Relaxed structures: CrSi2

One point defect at a time was put into CrSi2: Si vacancy; Cr vacancy. The perfect cell has 27 atoms. Its lattice was held, and the atoms relaxed.

A neutral Si vacancy in CrSi2 (P6222), 27-atom cell, spin-polarized, relaxed in r2SCAN (VASP):
{"group": "C2", "cell": {"a": 13.099, "b": 7.563, "c": 7.679, "beta": 124.66}, "sites": [["Cr", "2b", 0, 0.009, 0.5], ["Cr", "4c", 0.0271, 0.2483, 0.8306], ["Cr", "4c", 0.1383, 0.749, 0.1672], ["Cr", "4c", 0.1731, 0.4927, 0.5008], ["Cr", "4c", 0.2001, 0.7504, 0.8464], ["Si", "2b", 0, 0.36, 0.5], ["Si", "4c", 0.0243, 0.5867, 0.8055], ["Si", "4c", 0.0282, 0.9124, 0.8303], ["Si", "4c", 0.136, 0.0811, 0.1654], ["Si", "4c", 0.1366, 0.421, 0.1589], ["Si", "4c", 0.1596, 0.8228, 0.5056], ["Si", "4c", 0.1671, 0.1636, 0.5002], ["Si", "4c", 0.1935, 0.4223, 0.8296], ["Si", "4c", 0.1954, 0.082, 0.8322]]}

A neutral Cr vacancy in CrSi2 (P6222), 27-atom cell, relaxed in r2SCAN (VASP):
{"group": "C2", "cell": {"a": 13.099, "b": 7.563, "c": 7.679, "beta": 124.66}, "sites": [["Cr", "4c", 0.0305, 0.1399, 0.3347], ["Cr", "4c", 0.138, 0.6392, 0.6648], ["Cr", "4c", 0.1667, 0.3891, 0.999], ["Cr", "4c", 0.1932, 0.6374, 0.3359], ["Si", "2a", 0, 0.2219, 0], ["Si", "2a", 0, 0.556, 0], ["Si", "4c", 0.0283, 0.8062, 0.3245], ["Si", "4c", 0.0289, 0.473, 0.3332], ["Si", "4c", 0.1374, 0.9699, 0.6641], ["Si", "4c", 0.1381, 0.3061, 0.6641], ["Si", "4c", 0.1657, 0.052, 0.9947], ["Si", "4c", 0.1696, 0.7256, 0.006], ["Si", "4c", 0.1881, 0.9717, 0.3245], ["Si", "4c", 0.1939, 0.3066, 0.3336]]}

A neutral Cr vacancy in CrSi2 (P6222), 27-atom cell, relaxed in PBEsol (VASP):
{"group": "C2", "cell": {"a": 13.1, "b": 7.563, "c": 7.678, "beta": 124.66}, "sites": [["Cr", "4c", 0.0303, 0.14, 0.3344], ["Cr", "4c", 0.1378, 0.6392, 0.6641], ["Cr", "4c", 0.1667, 0.3892, 0.9989], ["Cr", "4c", 0.1933, 0.6372, 0.336], ["Si", "2a", 0, 0.2211, 0], ["Si", "2a", 0, 0.5568, 0], ["Si", "4c", 0.0281, 0.8063, 0.3235], ["Si", "4c", 0.0288, 0.4729, 0.3332], ["Si", "4c", 0.1373, 0.9699, 0.6635], ["Si", "4c", 0.138, 0.3059, 0.6641], ["Si", "4c", 0.1657, 0.0528, 0.9945], ["Si", "4c", 0.1695, 0.725, 0.006], ["Si", "4c", 0.1878, 0.9716, 0.3236], ["Si", "4c", 0.1942, 0.3067, 0.334]]}
